Trigonal DyInCu3Au from first principles

This crystal was built from DyAgCu4 (F-43m) by replacing 25% of the Cu by Au in an ordered pattern, then replacing Ag by In.

How was it computed?
PBEsol: plane-wave DFT (VASP), gave the structure
HSE06: hybrid DFT (our DFT code), at the PBEsol geometry
LDA+U: plane-wave DFT (our DFT code; an effective U of 6 eV on Dy f (orthogonalised atomic orbitals)), at the PBEsol geometry

Computing times, on virtual CPUs of a shared Intel Xeon server
Method | k-points | One run
PBEsol (VASP) | 9×9×8 | not given
LDA+U (our DFT code) | 9×9×8 | 3.3 min on 6 CPUs
r2SCAN (VASP) | 9×9×8 | not given
HSE06 (our DFT code) | 7×7×7 | 2.5 min on 16 CPUs
One run is the wall time to compute the 6-atom cell from scratch, at fixed geometry with those k-points, plus any analysis of its bands, orbitals and charges, which differs between methods.

PBEsol: Without U the 4f levels lie too near the Fermi level. HSE06: An open 4f shell can settle in one of several states, which need not be the lowest. LDA+U: An open 4f shell can settle in one of several states, which need not be the lowest. HSE06 tends to make a metal's bands too wide and its moments too large, so a GGA is often nearer to measurement. The density of states is a broadened average over interpolated bands, and can be 20% or more from the value at the Fermi level itself. The spins were started parallel, and another order may lie lower.

Where are the atoms?
Trigonal, R3m (No. 160, hexagonal axes), with a = 5.120 Å, c = 12.907 Å
Au 3a (0, 0, 0.3739)
Cu 9b (0.1674, 0.3349, 0.2073)
In 3a (0, 0, 0.7552)
Dy 3a (0, 0, 0.9989)

What does the calculation predict?
Property | PBEsol | HSE06 | LDA+U
Formation energy (eV/atom) | −0.362 | n/a | n/a
Spin moment per atom (μB) | 0.81 | 0.84 | 0.84
Volume per atom (Å³) | 16.28 | n/a | n/a
Density of states at E_F (states/eV per atom) | 1.33 | 0.05 | 0.10

It has no band gap in PBEsol, and the states at the Fermi level are mainly Dy f. It has none in HSE06 either. GAM in the program VASP disagrees on the density of states at E_F, giving 1.99 states/eV per atom. PBEsol in our DFT code has no result, as its electronic state failed the program's own checks. r2SCAN in our DFT code has no result, as it didn't converge within the allowed steps.

What is known of its stability?
At 0 K, the machine-learned potential MACE-MPA-0 finds no imaginary vibration in a supercell of 48 atoms.